Relaxed structures from a DFT study of Na on Ga's site in Ga2O3 (C2/m); octahedral Ga site

They can include metastable forms, forms that only their symmetry keeps from distorting, and reference structures, such as a clean host or a free molecule. Many lattices were held, and may come from another functional.

A supercell with the defect (35 Ga, 1 Na and 54 O atoms, charge -2), relaxed in r2SCAN:
90
Lattice="0 9.1397 0 7.5287 4.5699 -5.651 -10.8849 0 -5.6579" pbc="T T T"
O -3.652 6.092 -9.911
O -3.653 9.138 -9.915
O -3.652 12.184 -9.911
Ga -2.615 4.568 -9.667
Ga -2.641 7.612 -9.633
Ga -2.641 10.664 -9.633
O -5.922 4.569 -9.087
O -5.912 7.61 -9.098
O 0.244 9.139 -9.126
O -5.911 10.668 -9.097
O 0.023 6.303 -9.009
O 0.027 11.977 -9.009
O -2.19 4.568 -7.871
O -2.252 7.64 -7.843
O -2.251 10.636 -7.844
Ga 0.684 6.112 -7.362
Ga 0.696 9.138 -7.358
Ga 0.685 12.164 -7.361
Ga -5.459 4.569 -7.299
Ga -5.474 7.596 -7.301
Ga -5.474 10.682 -7.3
O 1.682 4.569 -7.062
O -4.441 3.056 -7.033
O -4.441 6.083 -7.033
O 1.71 7.626 -7
O -4.502 9.139 -7.007
O 1.71 10.651 -6.999
Ga -8.678 1.513 -6.688
Ga -2.532 3.044 -6.719
Ga -8.701 4.569 -6.696
Ga 3.595 4.568 -6.709
Ga -2.532 6.091 -6.72
Ga -8.677 7.628 -6.687
Ga 3.607 7.62 -6.683
Ga -2.585 9.138 -6.678
Ga 3.607 10.654 -6.684
O -6.828 1.698 -6.091
O -6.828 7.439 -6.091
O -0.639 3.049 -6.013
O -6.799 4.568 -6.014
O 5.497 4.569 -5.995
O -0.638 6.086 -6.013
O 5.494 7.619 -5.992
O -0.642 9.138 -6.033
O 5.494 10.658 -5.993
O -9.017 9.14 -5.451
O -8.901 3.078 -5.33
O -2.709 4.568 -5.305
O -8.901 6.06 -5.33
O 3.432 6.084 -5.284
O -2.682 7.596 -5.305
O 3.445 9.139 -5.284
O -2.682 10.679 -5.305
O 3.432 12.193 -5.284
Ga -6.964 3.016 -4.615
Ga -0.823 4.569 -4.634
Ga -6.963 6.122 -4.614
Ga 5.332 6.089 -4.59
Ga -0.81 7.614 -4.631
Na -6.969 9.139 -4.593
Ga 5.337 9.139 -4.58
Ga -0.809 10.663 -4.631
Ga 5.332 12.189 -4.59
O -5.017 3.032 -4.252
O 1.084 4.568 -4.316
O -5.017 6.101 -4.252
O 1.094 7.619 -4.293
O 1.094 10.657 -4.293
O -4.886 9.136 -4.198
Ga -3.996 1.519 -3.96
Ga 2.076 3.05 -3.995
Ga -4.046 4.566 -3.984
Ga 2.076 6.087 -3.994
Ga -3.996 7.613 -3.96
Ga 2.094 9.138 -3.99
O -1.183 3.048 -3.465
O -1.183 6.089 -3.464
O -1.172 9.139 -3.461
O -3.517 1.542 -2.171
O 2.499 3.06 -2.227
O -3.545 4.567 -2.204
O 2.499 6.078 -2.226
O -3.517 7.592 -2.171
O 2.591 9.139 -2.238
Ga -0.725 3.047 -1.683
Ga -0.725 6.091 -1.683
Ga -0.7 9.139 -1.671
O 0.273 1.535 -1.431
O 0.256 4.569 -1.399
O 0.273 7.604 -1.431

A supercell with the defect (63 Ga, 1 Na and 96 O atoms, charge -2), relaxed in r2SCAN:
160
Lattice="0 -12.1863 0 10.8849 0 5.6579 -2.7817 -6.0931 11.3065" pbc="T T T"
O -0.292 -10.659 1.405
O -0.296 -7.617 1.395
O -0.296 -4.57 1.395
O -0.292 -1.528 1.405
Ga 0.745 -12.187 1.644
Ga 0.725 -9.144 1.677
Ga 0.705 -6.094 1.668
Ga 0.725 -3.043 1.677
O 3.592 -7.584 2.195
O 3.592 -4.601 2.195
O 3.376 -10.441 2.315
O 3.376 -1.743 2.315
O 1.15 -12.186 3.45
O 1.106 -9.119 3.472
O 1.162 -6.093 3.45
O 1.106 -3.068 3.472
Ga 4.034 -10.642 3.963
Ga 4.051 -7.624 3.967
Ga 4.052 -4.562 3.966
Ga 4.035 -1.544 3.963
O 5.029 -12.186 4.262
O 5.061 -9.13 4.321
O 5.046 -6.093 4.282
O 5.061 -3.057 4.321
Ga 0.827 -13.71 4.602
Ga 6.951 -12.186 4.594
Ga 0.827 -10.662 4.603
Ga 6.961 -9.134 4.624
Ga 0.809 -7.609 4.618
Ga 6.95 -6.093 4.617
Ga 0.809 -4.578 4.618
Ga 6.961 -3.052 4.624
O 2.709 -13.71 5.319
O 8.859 -12.186 5.31
O 2.708 -10.663 5.319
O 8.854 -9.13 5.314
O 2.713 -7.618 5.288
O 8.842 -6.093 5.308
O 2.713 -4.569 5.288
O 8.854 -3.057 5.314
O 0.647 -12.187 6.018
O 6.798 -10.67 6.024
O 0.645 -9.135 6.024
O 6.795 -7.614 6.024
O 0.652 -6.093 6.01
O 6.795 -4.573 6.024
O 0.645 -3.052 6.023
O 6.798 -1.517 6.024
Ga 2.542 -12.187 6.705
Ga 8.695 -10.667 6.705
Ga 2.542 -9.145 6.704
Ga 8.689 -7.618 6.709
Ga 2.552 -6.093 6.702
Ga 8.69 -4.569 6.709
Ga 2.542 -3.043 6.703
Ga 8.695 -1.52 6.705
O -1.697 -13.702 7.015
O 4.458 -12.187 7.037
O -1.697 -10.67 7.015
O 4.459 -9.144 7.043
O -1.691 -7.613 7.009
O 4.465 -6.093 7.023
O -1.691 -4.574 7.009
O 4.459 -3.043 7.043
Ga -0.706 -15.23 7.317
Ga 5.457 -13.708 7.323
Ga -0.693 -12.186 7.322
Ga 5.457 -10.665 7.323
Ga -0.706 -9.143 7.317
Ga 5.45 -7.618 7.326
Ga -0.69 -6.093 7.321
Ga 5.45 -4.568 7.326
O 2.188 -13.708 7.872
O 8.324 -12.187 7.87
O 2.188 -10.665 7.872
O 8.319 -9.142 7.869
O 2.214 -7.618 7.854
O 8.319 -6.094 7.865
O 2.213 -4.569 7.854
O 8.319 -3.046 7.869
O -0.27 -15.215 9.083
O 5.934 -13.707 9.099
O -0.242 -12.186 9.098
O 5.934 -10.666 9.099
O -0.269 -9.157 9.083
O 5.926 -7.608 9.099
O -0.177 -6.093 9.068
O 5.927 -4.577 9.099
Ga 8.8 -12.187 9.643
Ga 8.806 -9.142 9.64
Ga 8.774 -6.094 9.643
Ga 8.806 -3.045 9.64
Ga 2.653 -13.713 9.654
Ga 2.653 -10.659 9.654
Ga 2.633 -7.631 9.657
Ga 2.633 -4.555 9.657
O 3.674 -15.226 9.916
O 9.789 -13.707 9.948
O 3.66 -12.186 9.92
O 9.789 -10.666 9.948
O 3.674 -9.147 9.916
O 9.776 -7.607 9.943
O 3.634 -6.093 9.921
O 9.776 -4.58 9.943
Ga -0.561 -16.769 10.277
Ga 5.57 -15.234 10.258
Ga -0.589 -13.713 10.266
Ga 5.562 -12.186 10.259
Ga -0.588 -10.659 10.267
Ga 5.57 -9.138 10.257
Ga -0.561 -7.603 10.278
Ga 5.539 -6.093 10.274
O 1.287 -16.572 10.876
O 7.465 -15.223 10.944
O 1.316 -13.676 10.946
O 7.454 -12.186 10.945
O 1.316 -10.696 10.946
O 7.465 -9.15 10.944
O 1.287 -7.799 10.876
O 7.445 -6.093 10.952
O -0.908 -6.093 11.516
O -0.781 -15.184 11.641
O -0.781 -9.188 11.642
O 5.398 -13.705 11.661
O -0.761 -12.186 11.655
O 5.398 -10.667 11.661
O 5.421 -7.642 11.65
O 5.421 -4.544 11.651
Ga 7.283 -13.708 12.344
Ga 1.162 -12.186 12.332
Ga 7.283 -10.666 12.344
Ga 1.14 -15.261 12.362
Ga 1.141 -9.109 12.363
Ga 7.287 -7.616 12.353
Na 1.131 -6.09 12.386
Ga 7.286 -4.571 12.353
O 3.081 -15.238 12.709
O 3.087 -12.186 12.683
O 3.081 -9.134 12.709
O 3.218 -6.093 12.744
Ga 4.1 -16.756 12.999
Ga 4.065 -13.714 12.983
Ga 4.065 -10.658 12.983
Ga 4.1 -7.616 12.999
O 6.922 -15.225 13.505
O 6.916 -12.187 13.505
O 6.922 -9.148 13.505
O 6.926 -6.094 13.516
O 4.576 -16.733 14.788
O 4.546 -13.703 14.763
O 4.546 -10.669 14.763
O 4.576 -7.639 14.788
Ga 7.392 -15.228 15.286
Ga 7.379 -12.186 15.285
Ga 7.392 -9.145 15.287
Ga 7.417 -6.093 15.301
O 8.389 -16.74 15.537
O 8.389 -7.633 15.537
O 8.373 -13.699 15.574
O 8.374 -10.673 15.574

A supercell with the defect (35 Ga, 1 Na and 54 O atoms, charge -2), relaxed in HSE06:
90
Lattice="0 9.1259 0 7.529 4.563 -5.6313 -10.8985 0 -5.6559" pbc="T T T"
O -3.663 6.086 -9.896
O -3.665 9.125 -9.899
O -3.663 12.166 -9.897
Ga -2.638 4.563 -9.655
Ga -2.661 7.603 -9.619
Ga -2.661 10.648 -9.619
O -5.914 4.563 -9.065
O -5.905 7.6 -9.077
O 0.268 9.126 -9.101
O -5.903 10.653 -9.076
O 0.048 6.303 -8.977
O 0.051 11.951 -8.976
O -2.213 4.563 -7.863
O -2.273 7.629 -7.834
O -2.273 10.623 -7.834
Ga -5.458 4.563 -7.281
Ga 0.692 6.107 -7.335
Ga -5.474 7.585 -7.284
Ga 0.705 9.126 -7.336
Ga -5.474 10.668 -7.284
Ga 0.693 12.146 -7.334
O -4.447 3.053 -7.017
O 1.68 4.564 -7.039
O -4.447 6.075 -7.018
O 1.71 7.618 -6.973
O -4.512 9.127 -6.99
O 1.71 10.635 -6.972
Ga -8.687 1.51 -6.68
Ga -2.536 3.042 -6.711
Ga -8.712 4.563 -6.688
Ga 3.593 4.563 -6.689
Ga -2.536 6.083 -6.711
Ga -8.687 7.616 -6.68
Ga 3.607 7.612 -6.666
Ga -2.588 9.126 -6.669
Ga 3.607 10.64 -6.666
O -6.839 1.706 -6.095
O -6.838 7.42 -6.094
O -0.643 3.047 -6.006
O -6.807 4.563 -6.015
O 5.496 4.563 -5.982
O -0.642 6.078 -6.005
O 5.492 7.609 -5.981
O -0.643 9.126 -6.029
O 5.492 10.644 -5.981
O -9.028 9.127 -5.44
O -8.911 3.076 -5.315
O -2.708 4.563 -5.288
O -8.911 6.05 -5.315
O 3.433 6.075 -5.256
O -2.679 7.587 -5.288
O 3.447 9.126 -5.258
O -2.679 10.664 -5.288
O 3.433 12.177 -5.256
Ga -6.966 3.012 -4.606
Ga -0.824 4.563 -4.619
Ga -6.965 6.114 -4.606
Ga 5.333 6.08 -4.569
Ga -0.81 7.604 -4.618
Na -6.968 9.127 -4.583
Ga 5.338 9.126 -4.559
Ga -0.81 10.648 -4.618
Ga 5.333 12.172 -4.569
O -5.011 3.029 -4.252
O 1.085 4.562 -4.307
O -5.01 6.094 -4.252
O 1.095 7.608 -4.283
O 1.095 10.642 -4.283
O -4.874 9.124 -4.194
Ga -4 1.52 -3.956
Ga 2.068 3.046 -3.984
Ga -4.053 4.562 -3.982
Ga 2.068 6.079 -3.984
Ga -4 7.603 -3.956
Ga 2.086 9.125 -3.981
O -1.166 3.045 -3.451
O -1.166 6.082 -3.451
O -1.156 9.126 -3.449
O -3.537 1.542 -2.169
O 2.481 3.057 -2.22
O -3.564 4.562 -2.205
O 2.481 6.068 -2.22
O -3.537 7.583 -2.169
O 2.574 9.125 -2.234
Ga -0.716 3.043 -1.673
Ga -0.716 6.084 -1.673
Ga -0.693 9.126 -1.663
O 0.269 1.533 -1.419
O 0.253 4.564 -1.388
O 0.27 7.594 -1.419

A supercell with the defect (35 Ga, 1 Na and 54 O atoms, charge -2), relaxed in PBEsol:
90
Lattice="0 9.148 0 7.5225 4.574 -5.6366 -10.8866 0 -5.6577" pbc="T T T"
O -3.655 6.1 -9.895
O -3.655 9.147 -9.899
O -3.655 12.195 -9.895
Ga -2.625 4.574 -9.656
Ga -2.647 7.621 -9.619
Ga -2.648 10.674 -9.619
O -5.931 4.575 -9.073
O -5.922 7.619 -9.085
O 0.239 9.149 -9.109
O -5.92 10.68 -9.085
O 0.008 6.316 -8.99
O 0.012 11.984 -8.99
O -2.183 4.573 -7.863
O -2.249 7.649 -7.832
O -2.249 10.646 -7.832
Ga 0.685 6.122 -7.351
Ga -5.455 4.575 -7.289
Ga -5.472 7.603 -7.292
Ga 0.7 9.149 -7.344
Ga -5.472 10.695 -7.292
Ga 0.686 12.175 -7.35
O 1.678 4.576 -7.054
O -4.441 3.06 -7.024
O -4.441 6.09 -7.025
O 1.709 7.635 -6.985
O -4.507 9.149 -6.997
O 1.709 10.663 -6.984
Ga -8.675 1.514 -6.686
Ga -2.531 3.049 -6.715
Ga -8.7 4.574 -6.695
Ga 3.592 4.573 -6.696
Ga -2.531 6.098 -6.714
Ga -8.675 7.633 -6.685
Ga 3.607 7.629 -6.672
Ga -2.587 9.147 -6.67
Ga 3.607 10.665 -6.671
O -6.827 1.702 -6.084
O -6.826 7.445 -6.083
O -0.638 3.054 -6.002
O -6.796 4.574 -6.007
O 5.496 4.574 -5.977
O -0.637 6.092 -6.002
O 5.493 7.627 -5.975
O -0.64 9.147 -6.023
O 5.493 10.669 -5.976
O -9.018 9.149 -5.451
O -8.9 3.083 -5.328
O -2.71 4.574 -5.3
O -8.9 6.067 -5.328
O 3.429 6.09 -5.272
O -2.68 7.605 -5.298
O 3.443 9.148 -5.272
O -2.681 10.69 -5.298
O 3.429 12.207 -5.272
Ga -6.96 3.021 -4.607
Ga -0.825 4.574 -4.622
Ga -6.96 6.129 -4.606
Ga 5.33 6.096 -4.572
Ga -0.809 7.623 -4.62
Na -6.967 9.149 -4.581
Ga 5.336 9.149 -4.563
Ga -0.809 10.673 -4.62
Ga 5.33 12.202 -4.573
O 1.084 4.573 -4.309
O 1.095 7.627 -4.282
O 1.095 10.667 -4.282
O -5.011 3.034 -4.244
O -5.011 6.11 -4.245
O -4.88 9.145 -4.189
Ga -3.992 1.521 -3.952
Ga 2.072 3.054 -3.985
Ga -4.047 4.572 -3.979
Ga 2.072 6.093 -3.985
Ga -3.991 7.623 -3.952
Ga 2.092 9.147 -3.978
O -1.19 3.053 -3.458
O -1.191 6.097 -3.458
O -1.178 9.149 -3.453
O -3.503 1.544 -2.167
O 2.506 3.064 -2.221
O -3.533 4.573 -2.203
O 2.506 6.083 -2.22
O -3.503 7.601 -2.167
O 2.603 9.147 -2.23
Ga -0.72 3.051 -1.68
Ga -0.72 6.099 -1.68
Ga -0.694 9.149 -1.667
O 0.275 1.538 -1.429
O 0.257 4.575 -1.397
O 0.275 7.612 -1.428
